Tetragonal Zr8CoPd2Cd from first principles

The starting structure is that of Zr8Pd3Ag (P4/mmm), with the Pd on one of its sites replaced by Co, and Ag replaced by Cd.

VASP relaxed the atoms and the lattice in PBE, with PBE PAW potentials (Co, Zr_sv, Pd, Cd), a 520 eV cutoff, Gaussian smearing of 0.1 eV and 8×8×1 k-points along the computed cell's own vectors. The spins are collinear and spin–orbit coupling is left out, so no moment has an orbital part. An atom's moment is the part within a sphere round it, so the atoms' moments needn't add up to the cell's. In a test, such moments on V to Ni lay typically 0.2 to 0.4 μB from measured ordered moments. In a test, a search of spin orders like the one below ended with antiparallel spins for three in four known antiferromagnets, and with parallel ones for seven in eight ferromagnets.

Computing times, on virtual CPUs of a shared server
Method | k-points | Work | Runs | Total CPU time
PBE (VASP) | 8×8×1 | 1 cell of 12 atoms, relaxed | 9 | 9.1 h
A total includes any relaxation, mostly from another method's geometry, and further runs for band edges, spin states, other properties or references, whose cells and meshes can differ.

The PBE formation energy is against the pure elements, each relaxed by the same method, and has no fitted corrections. In a test on known compounds, such values lay typically 0.05 eV per atom from measured enthalpies, and over 0.18 in one case of ten. It doesn't show whether the crystal is stable against other compounds.

The crystal is tetragonal, P4/mmm (No. 123), with a = 3.260 Å, c = 23.058 Å. These and the sites are of the conventional cell, and the computed one has 12 atoms.

Element | Site | Position | Spin moment in PBE (μB)
Co | 1b | 0, 0, 1/2 | 0.85
Zr | 2h | 1/2, 1/2, 0.0941 | 0.00
Zr | 2g | 0, 0, 0.3406 | 0.00
Zr | 2h | 1/2, 1/2, 0.4317 | −0.05
Zr | 2g | 0, 0, 0.1864 | 0.00
Pd | 2h | 1/2, 1/2, 0.2623 | 0.01
Cd | 1a | 0, 0, 0 | 0.00

Net spin moment of the 12-atom cell: PBE gives 0.68 μB
Formation energy: PBE gives −0.317 eV/atom
Volume: PBE gives 20.42 Å³ per atom

In PBE the state given has parallel spins, and no gap or one of under 0.1 eV. Its spins started with sizes of 2.5 μB on Co. The crystal was first relaxed from a start with parallel spins, and two other patterns of signs were then tried at that geometry. The first state is the one given. The nearest other had antiparallel spins that cancel, and lay 2 meV per atom of Co above it. So small a difference leaves the true order open. The relaxation kept the symmetry of the atoms and their starting spins. Any distortions of under 0.02 Å were then averaged out.